Relaxed structures: Ni7Si4

Biaxial strain was applied to Ni7Si4 in the (0001) plane. Positive strain is tensile. The atoms and the rest of the lattice relaxed, so that the only stress is the imposed one.

Ni7Si4 (P-6m2), relaxed in LDA (CP2K):
{"group": "P-6m2", "cell": {"a": 3.783, "c": 9.606}, "sites": [["Ni", "1b", 0, 0, 0.5], ["Ni", "2h", "1/3", "2/3", 0.2439], ["Ni", "2i", "2/3", "1/3", 0.1204], ["Ni", "2i", "2/3", "1/3", 0.3729], ["Si", "1c", "1/3", "2/3", 0], ["Si", "1d", "1/3", "2/3", 0.5], ["Si", "2g", 0, 0, 0.2428]]}

Ni7Si4 (P-6m2), -0.5% biaxial strain in the (0001) plane, relaxed in PBEsol (VASP):
{"group": "P-6m2", "cell": {"a": 3.802, "c": 9.728}, "sites": [["Ni", "1b", 0, 0, 0.5], ["Ni", "2h", "1/3", "2/3", 0.244], ["Ni", "2i", "2/3", "1/3", 0.1202], ["Ni", "2i", "2/3", "1/3", 0.3729], ["Si", "1c", "1/3", "2/3", 0], ["Si", "1d", "1/3", "2/3", 0.5], ["Si", "2g", 0, 0, 0.243]]}

Ni7Si4 (P-6m2), -0.5% biaxial strain in the (0001) plane, relaxed in LDA (CP2K):
{"group": "P-6m2", "cell": {"a": 3.764, "c": 9.639}, "sites": [["Ni", "1b", 0, 0, 0.5], ["Ni", "2h", "1/3", "2/3", 0.2438], ["Ni", "2i", "2/3", "1/3", 0.12], ["Ni", "2i", "2/3", "1/3", 0.3727], ["Si", "1c", "1/3", "2/3", 0], ["Si", "1d", "1/3", "2/3", 0.5], ["Si", "2g", 0, 0, 0.243]]}

Ni7Si4 (P-6m2), +0.5% biaxial strain in the (0001) plane, relaxed in PBEsol (VASP):
{"group": "P-6m2", "cell": {"a": 3.84, "c": 9.668}, "sites": [["Ni", "1b", 0, 0, 0.5], ["Ni", "2h", "1/3", "2/3", 0.2441], ["Ni", "2i", "2/3", "1/3", 0.1208], ["Ni", "2i", "2/3", "1/3", 0.3731], ["Si", "1c", "1/3", "2/3", 0], ["Si", "1d", "1/3", "2/3", 0.5], ["Si", "2g", 0, 0, 0.2427]]}

Ni7Si4 (P-6m2), +0.5% biaxial strain in the (0001) plane, relaxed in LDA (CP2K):
{"group": "P-6m2", "cell": {"a": 3.802, "c": 9.575}, "sites": [["Ni", "1b", 0, 0, 0.5], ["Ni", "2h", "1/3", "2/3", 0.244], ["Ni", "2i", "2/3", "1/3", 0.1207], ["Ni", "2i", "2/3", "1/3", 0.3731], ["Si", "1c", "1/3", "2/3", 0], ["Si", "1d", "1/3", "2/3", 0.5], ["Si", "2g", 0, 0, 0.2426]]}

Ni7Si4 (P-6m2), +1% biaxial strain in the (0001) plane, relaxed in PBEsol (VASP):
{"group": "P-6m2", "cell": {"a": 3.86, "c": 9.641}, "sites": [["Ni", "1b", 0, 0, 0.5], ["Ni", "2h", "1/3", "2/3", 0.2441], ["Ni", "2i", "2/3", "1/3", 0.121], ["Ni", "2i", "2/3", "1/3", 0.3732], ["Si", "1c", "1/3", "2/3", 0], ["Si", "1d", "1/3", "2/3", 0.5], ["Si", "2g", 0, 0, 0.2425]]}

Ni7Si4 (P-6m2), +1% biaxial strain in the (0001) plane, relaxed in LDA (CP2K):
{"group": "P-6m2", "cell": {"a": 3.821, "c": 9.546}, "sites": [["Ni", "1b", 0, 0, 0.5], ["Ni", "2h", "1/3", "2/3", 0.244], ["Ni", "2i", "2/3", "1/3", 0.121], ["Ni", "2i", "2/3", "1/3", 0.3732], ["Si", "1c", "1/3", "2/3", 0], ["Si", "1d", "1/3", "2/3", 0.5], ["Si", "2g", 0, 0, 0.2425]]}

Ni7Si4 (P-6m2), +1% biaxial strain in the (0001) plane, other dimensions held, relaxed in PBEsol (VASP):
{"group": "P-6m2", "cell": {"a": 3.86, "c": 9.696}, "sites": [["Ni", "1b", 0, 0, 0.5], ["Ni", "2h", "1/3", "2/3", 0.2438], ["Ni", "2i", "2/3", "1/3", 0.1209], ["Ni", "2i", "2/3", "1/3", 0.3732], ["Si", "1c", "1/3", "2/3", 0], ["Si", "1d", "1/3", "2/3", 0.5], ["Si", "2g", 0, 0, 0.2434]]}

Ni7Si4 (P-6m2), +1% biaxial strain in the (0001) plane, other dimensions held, relaxed in LDA (CP2K):
{"group": "P-6m2", "cell": {"a": 3.821, "c": 9.605}, "sites": [["Ni", "1b", 0, 0, 0.5], ["Ni", "2h", "1/3", "2/3", 0.2437], ["Ni", "2i", "2/3", "1/3", 0.1208], ["Ni", "2i", "2/3", "1/3", 0.3731], ["Si", "1c", "1/3", "2/3", 0], ["Si", "1d", "1/3", "2/3", 0.5], ["Si", "2g", 0, 0, 0.2434]]}
